Relaxed structures: BaSr2O3

Films of BaSr2O3 with (10-10) faces were cut to different thicknesses. Each has the bulk's composition, and bare surfaces. Indices refer to the conventional cell of the ordered crystal (P-3m1). On the cubic axes of the simpler crystal in which Sr and Ba aren't told apart, (10-10) is of the type {211}. The in-plane lattice was held at the bulk's, and all atoms relaxed.

BaSr2O3 (P-3m1), relaxed in PBEsol (GPAW):
{"group": "P-3m1", "cell": {"a": 3.715, "c": 9.144}, "sites": [["Ba", "1a", 0, 0, 0], ["O", "1b", 0, 0, 0.5], ["O", "2d", "1/3", "2/3", 0.1812], ["Sr", "2d", "1/3", "2/3", 0.6595]]}

The (10-10) surface of BaSr2O3 (P-3m1), 6.4 Å film, relaxed in PBEsol (GPAW):
12
Lattice="3.715 0 0 0 9.1439 0 0 0 18.3468" pbc="T T F"
Sr 0 4.877 6.613
Ba 1.857 8.964 6.83
O 0 1.238 7.35
O 0 6.97 7.527
O 1.857 4.234 7.803
Sr 0 2.805 9.11
Sr 1.857 6.339 9.237
O 0 4.91 10.544
O 1.857 2.174 10.82
O 1.857 7.906 10.996
Ba 0 0.18 11.517
Sr 1.857 4.267 11.733

The (10-10) surface of BaSr2O3 (P-3m1), 9.6 Å film, relaxed in PBEsol (GPAW):
18
Lattice="3.715 0 0 0 9.1439 0 0 0 21.5549" pbc="T T F"
O 0 1.534 6.832
Sr 0 5.894 6.894
Ba 1.857 0.15 7.284
O 1.857 4.811 7.692
Sr 0 3.037 8.568
O 0 7.378 8.637
O 1.857 1.608 9.626
Sr 1.857 6.072 9.866
Ba 0 0 10.777
O 0 4.572 10.777
Sr 1.857 3.072 11.689
O 1.857 7.536 11.929
O 0 1.766 12.917
Sr 0 6.107 12.987
O 1.857 4.333 13.863
Ba 1.857 8.994 14.271
Sr 0 3.249 14.661
O 0 7.61 14.723

The (10-10) surface of BaSr2O3 (P-3m1), 12.8 Å film, relaxed in PBEsol (GPAW):
24
Lattice="3.715 0 0 0 9.1439 0 0 0 24.7629" pbc="T T F"
O 0 1.564 6.853
Sr 0 5.839 6.865
Ba 1.857 0.169 7.243
O 1.857 4.788 7.702
Sr 0 3.044 8.627
O 0 7.359 8.574
O 1.857 1.647 9.656
Sr 1.857 6.067 9.851
Ba 0 0.003 10.675
O 0 4.59 10.831
Sr 1.857 3.089 11.807
O 1.857 7.536 11.901
O 0 1.608 12.862
Sr 0 6.054 12.956
O 1.857 4.554 13.932
Ba 1.857 9.141 14.088
Sr 0 3.077 14.912
O 0 7.496 15.107
Sr 1.857 6.1 16.136
O 1.857 1.785 16.189
O 0 4.356 17.06
Ba 0 8.974 17.519
Sr 1.857 3.305 17.898
O 1.857 7.58 17.91
